Trigonal MnNiCl6 from first principles

The starting structure is a calculated one from the Alexandria database (agm005789957).

Structure relaxed by r2SCAN+rVV10 in the program VASP. Also run on that structure: the hybrid HSE06 (VASP). Relaxed separately: rev-vdW-DF2 (VASP).

Computing times, on virtual CPUs of a shared Intel Xeon server
Method | k-points | One run
r2SCAN+rVV10 (VASP) | 7×7×6 | not given
rev-vdW-DF2 (VASP) | 7×7×6 | not given
MS2 (VASP) | 7×7×6 | not given
PBE0 (VASP) | 4×4×4 | not given
HSE06 (VASP) | 6×6×6 | not given
PBEsol+DMFT (w2dynamics) | 6×6×6 | 37 min on 8 CPUs
One run is the wall time to compute the 8-atom cell from scratch, at fixed geometry with those k-points, plus any analysis of its bands, orbitals and charges, which differs between methods. HSE06 (VASP) takes its exact exchange from every second k-point along each axis. DMFT's k-points and times are for primitive cells, which can have fewer atoms, and one run covers its bands and all the iterations of its loop.

The formation energy's elemental references include antiferromagnetic fcc Mn. The spins were started parallel, and another order may lie lower.

The crystal is trigonal (P-31m). Its primitive cell in extended XYZ format, in Å:
8
Lattice="6.0017 0 0 -3.0008 5.1976 0 0 0 5.7459" pbc="T T T"
Cl 1.821 0 1.51
Cl 4.181 0 4.236
Cl -0.91 1.577 1.51
Cl -2.09 3.621 4.236
Cl 2.09 3.621 1.51
Cl 0.91 1.577 4.236
Mn 0 0 2.873
Ni 0 0 0

Band gap (eV): r2SCAN+rVV10 gives 0.90, HSE06 gives 1.87, rev-vdW-DF2 gives 0.55
Formation energy (eV/atom): r2SCAN+rVV10 gives −1.122, rev-vdW-DF2 gives −0.895
Spin moment per atom (μB): r2SCAN+rVV10 gives 0.63, HSE06 gives 0.62, rev-vdW-DF2 gives 0.62
Volume per atom (Å³): r2SCAN+rVV10 gives 22.40, rev-vdW-DF2 gives 22.18
Harmonic-mean electron mass (m_e): r2SCAN+rVV10 gives 1.636

In r2SCAN+rVV10 the valence edge is mainly Cl p and Ni d; the conduction edge is mainly Mn d and Cl p. PBE0 typically makes a semiconductor's gap 0.5 eV too wide. The hybrid PBE0 in the program VASP disagrees on the band gap, giving 2.59 eV. HLE16 in the program VASP disagrees on the harmonic-mean electron mass, giving 2.198 m_e. Dynamical mean-field theory (PBEsol+DMFT in w2dynamics; U = 6.8 eV and J = 0.76 eV on Mn d; U = 8.9 eV and J = 0.93 eV on Ni d; a static U of 4 eV on Cl p) describes the paramagnet at 600 K. Such results depend on U and J, and a gap is typically 0.6 eV off. The paramagnet is an insulator, whose states are 31% Mn and Ni d just below the gap and 54% just above. It has a gap of about 1.5 eV and unscreened d moments of up to 3.2 μB.